Relaxed structures: Pt3NiSi4

In Pt3NiSi4, every Pt atom was replaced by Ru or Ir. Each began in the structure of Pt3NiSi4, and the atoms and the lattice relaxed within its symmetry.

Pt3NiSi4 (Pm), relaxed in PBEsol (VASP):
{"group": "Pm", "cell": {"a": 5.437, "b": 3.547, "c": 5.867, "beta": 90.2}, "sites": [["Ni", "1b", 0.9973, 0.5, 0.1955], ["Pt", "1a", 0.0019, 0, 0.8185], ["Pt", "1a", 0.499, 0, 0.6911], ["Pt", "1b", 0.4962, 0.5, 0.3036], ["Si", "1a", 0.1677, 0, 0.4039], ["Si", "1a", 0.6893, 0, 0.0932], ["Si", "1b", 0.3148, 0.5, 0.9231], ["Si", "1b", 0.8339, 0.5, 0.5711]]}

Ru3NiSi4 (Pm), held on the lattice of Pt3NiSi4, relaxed in PBEsol (VASP):
{"group": "Pm", "cell": {"a": 5.437, "b": 3.547, "c": 5.868, "beta": 90.2}, "sites": [["Ni", "1b", 0.9904, 0.5, 0.202], ["Ru", "1a", 0.0135, 0, 0.805], ["Ru", "1a", 0.5149, 0, 0.6905], ["Ru", "1b", 0.4857, 0.5, 0.3077], ["Si", "1a", 0.174, 0, 0.4128], ["Si", "1a", 0.6792, 0, 0.0796], ["Si", "1b", 0.32, 0.5, 0.9207], ["Si", "1b", 0.8223, 0.5, 0.5815]]}
